Computed properties of AuTlGa (Imma)

This crystal was modelled from AuTl2 (I4/mcm) by replacing 50% of the Tl by Ga in an ordered pattern.

How was it computed?
PBE: plane-wave DFT (GPAW), gave the structure
PET-OMAD-S: machine-learned potential, relaxed for itself

Computing times, on virtual CPUs of a shared server
Method | k-points | One run
PBE (GPAW) | 8×8×8 | 3.5 min on 2 CPUs
LAK (VASP) | 8×8×8 | not given
PET-OMAD-S | n/a | under 1 s on 1 CPU
One run is the wall time to compute the 6-atom cell from scratch, at fixed geometry with those k-points, plus any analysis of its bands, orbitals and charges, which differs between methods.

The cell's proportions changed by 23% as it relaxed. The density of states is a broadened average over interpolated bands, and can be 20% or more from the value at the Fermi level itself.

Where are the atoms?
data_AuTlGa
_symmetry_space_group_name_H-M 'Imma'
_symmetry_Int_Tables_number 74
_cell_length_a 6.025
_cell_length_b 6.401
_cell_length_c 6.974
_cell_angle_alpha 90
_cell_angle_beta 90
_cell_angle_gamma 90
loop_
_atom_site_label
_atom_site_fract_x
_atom_site_fract_y
_atom_site_fract_z
Au1 0.25 0.25 0.75
Tl1 0 0.25 0.1249
Ga1 0 0 0.5

What is known of its stability?
At 0 K, PET-OMAD-S finds no imaginary vibration in a supercell of 48 atoms.

What does the calculation predict?
Method | Formation energy (eV/atom) | Volume per atom (Å³) | Bulk modulus (GPa) | Density of states within 0.4 eV of E_F (states/eV per atom)
PBE | −0.067 | 22.41 | n/a | 0.34
PET-OMAD-S | −0.043 | 20.68 | 67 | n/a

It has no band gap in PBE.